Computed properties of Cu4InGaAl2O8 (P2/m)

Cu4InGaAl2O8 was derived from Cu2InAlO4 (Pnnm; itself made from CuInO2 by substitution) by replacing 50% of the In by Ga in an ordered pattern.

Method
PBE: plane-wave DFT (VASP), gave the structure
HSE06: hybrid DFT (VASP), at the PBE geometry
MACE-MPA-0+D3(BJ): machine-learned potential, relaxed for itself

Computing times, on virtual CPUs of a shared server
Method | k-points | One run
PBE (VASP) | 5×2×8 | 3.7 min on 2 CPUs
r2SCAN (VASP) | 5×2×8 | 6 min on 8 CPUs
HSE06 (VASP) | 3×1×5 | 7.6 min on 6 CPUs
MACE-MPA-0+D3(BJ) | n/a | 1.2 s on 1 CPU
One run is the wall time to compute the 16-atom cell from scratch, at fixed geometry with those k-points, plus any analysis of its bands, orbitals and charges, which differs between methods.

Structure
The crystal is monoclinic (P2/m). Its primitive cell in fractional coordinates:
a, b, c = 5.313, 11.505, 3.02 Å; α, β, γ = 90°, 90°, 89.71°
O 0.86 0.911 0.5
O 0.6561 0.4169 0
O 0.822 0.5849 0.5
O 0.7033 0.0931 0
O 0.2967 0.9069 0
O 0.178 0.4151 0.5
O 0.3439 0.5831 0
O 0.14 0.089 0.5
Al 0 0 0
Al 0.5 0.5 0.5
Cu 0.6822 0.2551 0
Cu 0.8435 0.7482 0.5
Cu 0.1565 0.2518 0.5
Cu 0.3178 0.7449 0
Ga 0 0.5 0
In 0.5 0 0.5

Stability
At 0 K, MACE-MPA-0+D3(BJ) finds no imaginary vibration in a supercell of 64 atoms. Its PBE energy of mixing from Cu2InAlO4 and Cu2GaAlO4 in the Pnnm structure is +16 meV/atom.

Properties
Band gap (eV): PBE gives 1.11, HSE06 gives 2.52
Formation energy (eV/atom): PBE gives −1.604, MACE-MPA-0+D3(BJ) gives −1.752
Volume per atom (Å³): PBE gives 11.54, MACE-MPA-0+D3(BJ) gives 11.33
Bulk modulus (GPa): MACE-MPA-0+D3(BJ) gives 153
Harmonic-mean electron mass (m_e): PBE gives 0.528

In PBE the gap is nearly direct; the valence edge is mainly Cu d.